Crystal record: CdHg2Zn3Te6 (P3m1)

The starting structure is that of HgTe (F-43m), with 1/2 of the Hg replaced by Zn and 1/6 of the Hg replaced by Cd in one ordered arrangement.

Structure relaxed by LDA in the program Quantum ESPRESSO. Also run on that structure: revTPSS (VASP) and PBE (VASP). Relaxed separately: the machine-learned potential PET-OMAD-S.

Computing times, on virtual CPUs of a shared server
Method | k-points | One run
LDA (Quantum ESPRESSO) | 7×7×1 | 2.4 min on 6 CPUs
PBE (VASP) | 7×7×1 | not given
revTPSS (VASP) | 7×7×1 | not given
PET-OMAD-S | n/a | under 1 s on 1 CPU
One run is the wall time to compute the 12-atom cell from scratch, at fixed geometry with those k-points, plus any analysis of its bands, orbitals and charges, which differs between methods.

Spin-orbit coupling is left out of the properties listed below, though the crystal holds Hg and Te.

The crystal is trigonal (P3m1). Its primitive cell in POSCAR format:
CdHg2Zn3Te6
1.0
2.1952 -3.8022 0
2.1952 3.8022 0
0 0 21.6906
Zn Cd Te Hg
3 1 6 2
Direct
0.3333 0.6667 0.3431
0 0 0.4998
0.6667 0.3333 0.6557
0.3333 0.6667 0.8241
0 0 0.1288
0.6667 0.3333 0.3071
0.3333 0.6667 0.4633
0 0 0.6198
0.6667 0.3333 0.7756
0.3333 0.6667 0.9514
0 0 0.0017
0.6667 0.3333 0.1794

Zn has 4 Te at 2.60 to 2.66 Å; Cd has 4 Te at 2.74 to 2.76 Å; Hg has 4 Te at 2.76 to 2.77 Å.

At 0 K, PET-OMAD-S finds a vibration that is very soft or unstable.

Property | Method and value
Band gap (eV) | LDA gives 0.00, revTPSS gives 0.35, PBE gives 0.18
Formation energy (eV/atom) | LDA gives −0.261, PET-OMAD-S gives −0.290
Volume per atom (Å³) | LDA gives 30.17, PET-OMAD-S gives 31.20
Bulk modulus (GPa) | PET-OMAD-S gives 44

It has no band gap in LDA.